Orthorhombic TiNbRu3Ag from first principles

This crystal was modelled from TiNbRu3Al (Amm2; itself made from NbRu by substitution) by replacing Al by Ag.

Structure relaxed by r2SCAN in our DFT code. Relaxed separately: the hybrid HSE06 (our DFT code), PBEsol (our DFT code) and the machine-learned potential MACE-MPA-0.

Computing times, on virtual CPUs of a shared AMD EPYC server
Method | k-points | One run
r2SCAN (our DFT code) | 12×9×9 | 2.3 min on 1 CPU
PBEsol (our DFT code) | 12×9×9 | 92 s on 1 CPU
SCAN (VASP) | 12×9×9 | not given
mTASK (VASP) | 12×9×9 | not given
HSE06 (our DFT code) | 10×7×7 | 48 s on 6 CPUs
HISS (our DFT code) | 10×7×7 | 56 s on 6 CPUs
MACE-MPA-0 | n/a | under 1 s on 1 CPU
One run is the wall time to compute the 6-atom cell from scratch, at fixed geometry with those k-points, plus any analysis of its bands, orbitals and charges, which differs between methods.

HSE06 tends to make a metal's bands too wide and its moments too large, so a GGA is often nearer to measurement. The density of states is a broadened average over interpolated bands, and can be 20% or more from the value at the Fermi level itself.

data_TiNbRu3Ag
_symmetry_space_group_name_H-M 'Amm2'
_symmetry_Int_Tables_number 38
_cell_length_a 3.168
_cell_length_b 4.387
_cell_length_c 12.989
_cell_angle_alpha 90
_cell_angle_beta 90
_cell_angle_gamma 90
loop_
_atom_site_label
_atom_site_fract_x
_atom_site_fract_y
_atom_site_fract_z
Ag1 0 0 0.6657
Ti1 0 0 0.3272
Nb1 0 0 0.0062
Ru1 0.5 0 0.8405
Ru2 0.5 0 0.1709
Ru3 0.5 0 0.4897

At 0 K, r2SCAN finds no imaginary vibration at the zone centre.

Property | Method and value
Formation energy (eV/atom) | r2SCAN gives −0.204, HSE06 gives −0.282, PBEsol gives −0.160, MACE-MPA-0 gives −0.166
Volume per atom (Å³) | r2SCAN gives 15.05, HSE06 gives 14.87, PBEsol gives 14.76, MACE-MPA-0 gives 15.35
Bulk modulus (GPa) | PBEsol gives 234, MACE-MPA-0 gives 210
Density of states at E_F (states/eV per atom) | r2SCAN gives 0.58, HSE06 gives 0.45, PBEsol gives 0.61
Shear modulus (GPa) | PBEsol gives 79, MACE-MPA-0 gives 84
Debye temperature from elasticity (K) | PBEsol gives 377, MACE-MPA-0 gives 391

It has no band gap in r2SCAN, and the states at the Fermi level are mainly Ru d. It has none in HSE06 or HISS either.